Relaxed structures: Ba2TiSnO6

In Ba2TiSnO6, one Sn atom in 4 was replaced by Ni, In or Sb. All runs used one cell of 40 atoms, in which the atoms and the lattice relaxed.

Ni substituting for Sn in Ba2TiSnO6 (Fm-3m), 1 in 4, relaxed in PBE (VASP):
{"group": "Pm-3m", "cell": {"a": 8.139}, "sites": [["Ba", "8g", 0.2457, 0.2457, 0.2457], ["Ni", "1a", 0, 0, 0], ["O", "6e", 0, 0, 0.2457], ["O", "6f", 0.2553, 0.5, 0.5], ["O", "12h", 0, 0.2419, 0.5], ["Sn", "3c", 0, 0.5, 0.5], ["Ti", "1b", 0.5, 0.5, 0.5], ["Ti", "3d", 0, 0, 0.5]]}

In substituting for Sn in Ba2TiSnO6 (Fm-3m), 1 in 4, relaxed in PBE (VASP):
{"group": "Pm-3m", "cell": {"a": 8.229}, "sites": [["Ba", "8g", 0.2488, 0.2488, 0.2488], ["In", "1a", 0, 0, 0], ["O", "6e", 0, 0, 0.2648], ["O", "6f", 0.257, 0.5, 0.5], ["O", "12h", 0, 0.2453, 0.5], ["Sn", "3c", 0, 0.5, 0.5], ["Ti", "1b", 0.5, 0.5, 0.5], ["Ti", "3d", 0, 0, 0.5]]}

Sb substituting for Sn in Ba2TiSnO6 (Fm-3m), 1 in 4, spin-polarized, relaxed in PBE (VASP):
{"group": "Pm-3m", "cell": {"a": 8.22}, "sites": [["Ba", "8g", 0.2509, 0.2509, 0.2509], ["O", "6e", 0, 0, 0.2589], ["O", "6f", 0.2568, 0.5, 0.5], ["O", "12h", 0, 0.2439, 0.5], ["Sb", "1a", 0, 0, 0], ["Sn", "3c", 0, 0.5, 0.5], ["Ti", "1b", 0.5, 0.5, 0.5], ["Ti", "3d", 0, 0, 0.5]]}
